Relaxed structures: Co5Ag3

In Co5Ag3, the spins of the Co atoms were started parallel, alternating in sign from one plane of Co to the next, or absent. The atoms, the lattice and the sizes of the moments relaxed in each state.

Co5Ag3 (P3m1), spins ferromagnetic, relaxed in PBEsol (GPAW):
{"group": "P3m1", "cell": {"a": 2.632, "c": 17.273}, "sites": [["Ag", "1a", 0, 0, 0.0139], ["Ag", "1a", 0, 0, 0.7531], ["Ag", "1b", "1/3", "2/3", 0.6074], ["Co", "1a", 0, 0, 0.2537], ["Co", "1a", 0, 0, 0.4752], ["Co", "1b", "1/3", "2/3", 0.1456], ["Co", "1c", "2/3", "1/3", 0.3678], ["Co", "1c", "2/3", "1/3", 0.8835]]}

Co5Ag3 (P3m1), spins ferromagnetic, relaxed in r2SCAN (VASP):
{"group": "P3m1", "cell": {"a": 2.658, "c": 17.519}, "sites": [["Ag", "1a", 0, 0, 0.0156], ["Ag", "1a", 0, 0, 0.7521], ["Ag", "1b", "1/3", "2/3", 0.6058], ["Co", "1a", 0, 0, 0.2545], ["Co", "1a", 0, 0, 0.4729], ["Co", "1b", "1/3", "2/3", 0.1478], ["Co", "1c", "2/3", "1/3", 0.3675], ["Co", "1c", "2/3", "1/3", 0.8837]]}

Co5Ag3 (P3m1), no spin, relaxed in PBEsol (GPAW):
{"group": "P3m1", "cell": {"a": 2.609, "c": 17.058}, "sites": [["Ag", "1a", 0, 0, 0.0148], ["Ag", "1a", 0, 0, 0.7536], ["Ag", "1b", "1/3", "2/3", 0.6056], ["Co", "1a", 0, 0, 0.2554], ["Co", "1a", 0, 0, 0.4727], ["Co", "1b", "1/3", "2/3", 0.1474], ["Co", "1c", "2/3", "1/3", 0.3661], ["Co", "1c", "2/3", "1/3", 0.8844]]}

Co5Ag3 (P3m1), no spin, relaxed in r2SCAN (VASP):
{"group": "P3m1", "cell": {"a": 2.625, "c": 17.149}, "sites": [["Ag", "1a", 0, 0, 0.016], ["Ag", "1a", 0, 0, 0.754], ["Ag", "1b", "1/3", "2/3", 0.6037], ["Co", "1a", 0, 0, 0.2557], ["Co", "1a", 0, 0, 0.4701], ["Co", "1b", "1/3", "2/3", 0.1495], ["Co", "1c", "2/3", "1/3", 0.3658], ["Co", "1c", "2/3", "1/3", 0.8851]]}
